Relaxed structures from a DFT study of Y on Mg's site in MgO (Fm-3m)

They can include metastable forms, forms that only their symmetry keeps from distorting, and reference structures, such as a clean host or a free molecule. Many lattices were held, and may come from another functional.

A supercell with the defect (31 Mg, 32 O and 1 Y atoms, charge +1), relaxed in r2SCAN:
64
Lattice="0 8.3859 0 -8.3859 0 0 0 0 8.3859" pbc="T T T"
O -6.204 0 0
Mg -4.193 0 0
O -2.182 0 0
Y 0 -0.001 0
Mg -6.237 2.149 0
O -4.193 2.107 0
Mg -2.149 2.149 0
O 0 2.181 0
O -6.278 4.192 0
Mg -4.193 4.193 0
O -2.107 4.192 0
Mg 0 4.192 0
Mg -6.237 6.236 0
Mg -2.149 6.236 0
O 0 6.203 0
O -4.193 6.278 0
Mg -6.237 0 2.149
O -4.193 0 2.107
Mg -2.149 0 2.15
O -6.296 2.09 2.09
Mg -4.193 2.104 2.104
O -2.09 2.089 2.09
Mg 0 2.149 2.149
Mg -6.281 4.193 2.104
O -4.193 4.193 2.098
Mg -2.104 4.193 2.104
O 0 4.192 2.107
Mg 0 6.236 2.149
O -6.296 6.296 2.09
Mg -4.193 6.281 2.104
O -2.09 6.296 2.09
O 0 0 2.182
O -6.278 0 4.193
Mg -4.193 0 4.193
O -2.107 0 4.193
Mg 0 0 4.193
Mg -6.281 2.104 4.193
O -4.193 2.097 4.193
Mg -2.104 2.104 4.193
O 0 2.107 4.193
O -6.288 4.193 4.193
Mg -4.192 4.193 4.193
O -2.097 4.193 4.193
Mg 0.001 4.193 4.193
Mg -6.281 6.281 4.193
O -4.193 6.288 4.193
Mg -2.104 6.281 4.193
O 0 6.278 4.193
Mg -6.237 0 6.237
Mg -2.149 0 6.237
O 0 -0.001 6.204
Mg 0 2.148 6.237
Mg 0 6.236 6.237
O -4.193 0 6.279
O -6.296 2.09 6.296
Mg -4.193 2.104 6.281
O -2.09 2.089 6.296
Mg -6.281 4.193 6.281
O -4.193 4.193 6.288
Mg -2.104 4.192 6.281
O 0 4.192 6.279
O -6.296 6.296 6.296
Mg -4.193 6.281 6.281
O -2.09 6.296 6.296

A supercell with the defect (107 Mg, 108 O and 1 Y atoms, charge +1), relaxed in r2SCAN:
216
Lattice="0 12.5789 0 -12.5789 0 0 0 0 12.5789" pbc="T T T"
O -10.39 0 0
Mg -8.347 0 0
O -6.289 0 0
Mg -4.232 0 0
O -2.189 0 0
Y 0 0 0
O -8.372 2.105 0
Mg -6.289 2.107 0
O -4.206 2.105 0
Mg -10.422 2.157 0
Mg -2.157 2.157 0
O 0 2.188 0
O -10.473 4.206 0
Mg -8.371 4.208 0
O -6.289 4.198 0
Mg -4.208 4.208 0
O -2.105 4.206 0
Mg 0 4.232 0
Mg -10.471 6.289 0
O -8.381 6.289 0
Mg -6.289 6.289 0
O -4.198 6.289 0
Mg -2.107 6.289 0
O 0 6.289 0
Mg 0 8.346 0
O -10.474 8.372 0
Mg -8.371 8.371 0
O -6.289 8.381 0
Mg -4.208 8.371 0
O -2.105 8.372 0
Mg -10.422 10.421 0
Mg -2.157 10.421 0
O 0 10.39 0
O -8.373 10.473 0
Mg -6.289 10.471 0
O -4.206 10.473 0
O -8.373 0 2.105
Mg -6.289 0 2.107
O -4.206 0 2.105
O -10.488 2.091 2.091
Mg -8.372 2.105 2.105
O -6.289 2.099 2.099
Mg -4.207 2.104 2.105
O -2.091 2.091 2.091
Mg -10.474 4.207 2.105
O -8.385 4.193 2.098
Mg -6.289 4.198 2.101
O -4.193 4.193 2.098
Mg -2.104 4.207 2.105
O 0 4.206 2.106
O -10.48 6.289 2.099
Mg -8.381 6.29 2.101
O -6.289 6.289 2.098
Mg -4.198 6.289 2.101
O -2.098 6.289 2.099
Mg 0 6.289 2.107
Mg -10.474 8.372 2.104
O -8.386 8.386 2.097
Mg -6.289 8.381 2.101
O -4.193 8.386 2.097
Mg -2.104 8.372 2.104
O 0 8.372 2.105
O -10.488 10.488 2.091
Mg -8.372 10.475 2.104
O -6.289 10.48 2.098
Mg -4.207 10.474 2.104
O -2.091 10.488 2.091
Mg -10.422 0 2.157
Mg -2.157 0 2.157
O 0 0 2.189
Mg 0 2.157 2.157
Mg 0 10.421 2.157
O -10.474 0 4.206
Mg -8.371 0 4.208
O -6.289 0 4.198
Mg -4.208 0 4.208
O -2.105 0 4.206
Mg 0 0 4.232
Mg -10.474 2.105 4.207
O -8.385 2.098 4.193
Mg -6.289 2.101 4.198
O -4.193 2.098 4.193
Mg -2.104 2.105 4.207
O 0 2.105 4.206
O -10.481 4.193 4.193
Mg -8.382 4.197 4.197
O -6.289 4.194 4.194
Mg -4.197 4.197 4.197
O -2.097 4.193 4.193
Mg 0 4.208 4.208
Mg -10.477 6.29 4.198
O -8.385 6.29 4.194
Mg -6.289 6.29 4.196
O -4.194 6.289 4.194
Mg -2.101 6.289 4.198
O 0 6.289 4.198
O -10.481 8.386 4.193
Mg -8.382 8.382 4.197
O -6.289 8.385 4.194
Mg -4.197 8.382 4.197
O -2.097 8.385 4.193
Mg 0 8.371 4.208
Mg -10.474 10.475 4.207
O -8.386 10.481 4.193
Mg -6.289 10.478 4.198
O -4.193 10.481 4.193
Mg -2.104 10.474 4.207
O 0 10.473 4.206
Mg -10.471 0 6.289
O -8.381 0 6.289
Mg -6.289 0 6.289
O -4.198 0 6.289
Mg -2.107 0 6.289
O 0 0 6.289
O -10.48 2.099 6.29
Mg -8.381 2.101 6.29
O -6.289 2.098 6.29
Mg -4.198 2.101 6.29
O -2.098 2.098 6.29
Mg 0 2.107 6.29
Mg -10.477 4.198 6.29
O -8.385 4.194 6.29
Mg -6.289 4.196 6.29
O -4.194 4.194 6.29
Mg -2.101 4.198 6.29
O 0 4.198 6.29
O -10.481 6.289 6.289
Mg -8.383 6.289 6.289
O -6.289 6.289 6.289
Mg -4.196 6.289 6.289
O -2.098 6.289 6.289
Mg 0 6.289 6.289
Mg -10.478 8.381 6.289
O -8.385 8.385 6.289
Mg -6.289 8.383 6.289
O -4.194 8.385 6.289
Mg -2.101 8.381 6.289
O 0 8.381 6.289
O -10.48 10.48 6.289
Mg -8.381 10.478 6.289
O -6.289 10.481 6.289
Mg -4.198 10.477 6.289
O -2.099 10.48 6.289
Mg 0 10.471 6.289
Mg 0 0 8.347
O -10.474 0 8.373
Mg -8.371 0 8.371
O -6.289 0 8.381
Mg -4.208 0 8.371
O -2.105 0 8.373
Mg -10.474 2.104 8.372
O -8.385 2.097 8.386
Mg -6.289 2.101 8.381
O -4.193 2.097 8.386
Mg -2.104 2.104 8.372
O 0 2.105 8.373
O -10.481 4.193 8.386
Mg -8.382 4.197 8.382
O -6.289 4.193 8.385
Mg -4.197 4.196 8.382
O -2.097 4.193 8.386
Mg 0 4.208 8.371
Mg -10.477 6.289 8.381
O -8.385 6.289 8.385
Mg -6.289 6.289 8.383
O -4.194 6.289 8.385
Mg -2.101 6.289 8.381
O 0 6.289 8.381
O -10.481 8.385 8.386
Mg -8.382 8.382 8.382
O -6.289 8.385 8.385
Mg -4.197 8.382 8.382
O -2.098 8.385 8.385
Mg 0 8.37 8.371
Mg -10.474 10.474 8.372
O -8.386 10.481 8.386
Mg -6.289 10.477 8.381
O -4.193 10.481 8.385
Mg -2.105 10.474 8.372
O 0 10.473 8.372
Mg -10.422 0 10.422
Mg -2.157 0 10.421
O 0 0 10.39
Mg 0 2.157 10.421
Mg 0 10.421 10.421
O -8.373 0 10.474
Mg -6.289 0 10.472
O -4.206 0 10.473
O -10.488 2.091 10.488
Mg -8.371 2.104 10.475
O -6.289 2.098 10.48
Mg -4.207 2.104 10.474
O -2.091 2.091 10.488
Mg -10.474 4.207 10.475
O -8.385 4.193 10.482
Mg -6.289 4.197 10.478
O -4.193 4.193 10.481
Mg -2.104 4.207 10.474
O 0 4.206 10.474
O -10.48 6.289 10.48
Mg -8.381 6.289 10.478
O -6.289 6.289 10.481
Mg -4.198 6.289 10.478
O -2.099 6.289 10.48
Mg 0 6.289 10.472
Mg -10.474 8.372 10.474
O -8.386 8.385 10.481
Mg -6.289 8.381 10.477
O -4.193 8.385 10.481
Mg -2.104 8.371 10.474
O 0 8.372 10.473
O -10.488 10.487 10.488
Mg -8.372 10.474 10.474
O -6.289 10.48 10.48
Mg -4.207 10.474 10.474
O -2.091 10.487 10.488

A supercell with the defect (31 Mg, 32 O and 1 Y atoms, charge +1), relaxed in HSE06 with r2SCAN's correction to the forces for the k-mesh:
64
Lattice="0 8.3936 0 -8.3936 0 0 0 0 8.3936" pbc="T T T"
O -6.216 0 0
Mg -4.197 0 0
O -2.177 0 0
Y 0 0 0
O -4.197 2.108 0
Mg -6.242 2.151 0
Mg -2.152 2.151 0
O 0 2.177 0
O -6.285 4.196 0
Mg -4.197 4.196 0
O -2.108 4.196 0
Mg 0 4.196 0
Mg -6.242 6.241 0
Mg -2.152 6.241 0
O 0 6.216 0
O -4.197 6.285 0
O -4.197 0 2.109
O -6.301 2.092 2.092
Mg -4.197 2.106 2.106
O -2.092 2.092 2.092
Mg -6.287 4.196 2.106
O -4.196 4.196 2.099
Mg -2.106 4.196 2.106
O 0 4.196 2.109
O -6.301 6.301 2.092
Mg -4.197 6.287 2.106
O -2.092 6.301 2.092
Mg -6.242 0 2.152
Mg -2.152 0 2.152
O 0 0 2.178
Mg 0 2.151 2.152
Mg 0 6.241 2.152
O -6.285 0 4.197
Mg -4.197 0 4.197
O -2.108 0 4.197
Mg 0 0 4.197
Mg -6.287 2.106 4.197
O -4.196 2.099 4.197
Mg -2.106 2.106 4.197
O 0 2.108 4.197
O -6.294 4.196 4.197
Mg -4.196 4.196 4.197
O -2.099 4.196 4.197
Mg 0 4.196 4.197
Mg -6.287 6.287 4.197
O -4.196 6.294 4.197
Mg -2.106 6.287 4.197
O 0 6.285 4.197
Mg -6.242 0 6.242
Mg -2.152 0 6.242
O 0 0 6.216
Mg 0 2.151 6.242
Mg 0 6.241 6.242
O -4.197 0 6.285
O -6.301 2.092 6.301
Mg -4.197 2.106 6.287
O -2.092 2.092 6.301
Mg -6.287 4.196 6.287
O -4.196 4.196 6.294
Mg -2.106 4.196 6.287
O 0 4.196 6.285
O -6.301 6.301 6.301
Mg -4.197 6.287 6.287
O -2.092 6.301 6.301

A supercell with the defect (31 Mg, 32 O and 1 Y atoms, charge +1), relaxed in PBEsol with r2SCAN's correction to the forces for the k-mesh:
64
Lattice="0 8.4158 0 -8.4158 0 0 0 0 8.4158" pbc="T T T"
O -6.234 -0.001 0
Mg -4.208 0 0
O -2.181 0 0
Y 0 0 0
O -4.208 2.112 0
Mg -6.26 2.155 0
Mg -2.155 2.155 0
O 0 2.181 0
O -6.303 4.207 0
Mg -4.208 4.207 0
O -2.112 4.207 0
Mg 0 4.207 0
O 0 6.234 0
Mg -6.261 6.26 0
O -4.208 6.303 0
Mg -2.155 6.26 0
O -4.208 0 2.113
O -6.318 2.097 2.097
Mg -4.208 2.111 2.112
O -2.097 2.097 2.097
Mg -6.304 4.207 2.112
O -4.208 4.208 2.104
Mg -2.111 4.207 2.112
O 0 4.207 2.113
O -6.318 6.318 2.097
Mg -4.208 6.304 2.112
O -2.097 6.318 2.097
Mg -6.261 0 2.155
Mg -2.155 0 2.155
O 0 0 2.182
Mg 0 2.155 2.155
Mg 0 6.26 2.155
O -6.303 0 4.208
Mg -4.208 0 4.208
O -2.112 0 4.208
Mg 0 0 4.208
Mg -6.304 2.111 4.208
O -4.208 2.104 4.208
Mg -2.111 2.111 4.208
O 0 2.112 4.208
O -6.311 4.207 4.208
Mg -4.208 4.208 4.208
O -2.104 4.208 4.208
Mg 0 4.207 4.208
Mg -6.304 6.304 4.208
O -4.208 6.311 4.208
Mg -2.111 6.304 4.208
O 0 6.303 4.208
O 0 -0.001 6.234
Mg -6.26 0 6.261
O -4.208 0 6.303
Mg -2.155 0 6.261
O -6.318 2.097 6.318
Mg -4.208 2.111 6.304
O -2.097 2.097 6.318
Mg 0 2.155 6.261
Mg -6.304 4.207 6.304
O -4.208 4.208 6.311
Mg -2.111 4.207 6.304
O 0 4.207 6.303
O -6.318 6.318 6.318
Mg -4.208 6.304 6.304
O -2.097 6.318 6.318
Mg 0 6.26 6.261
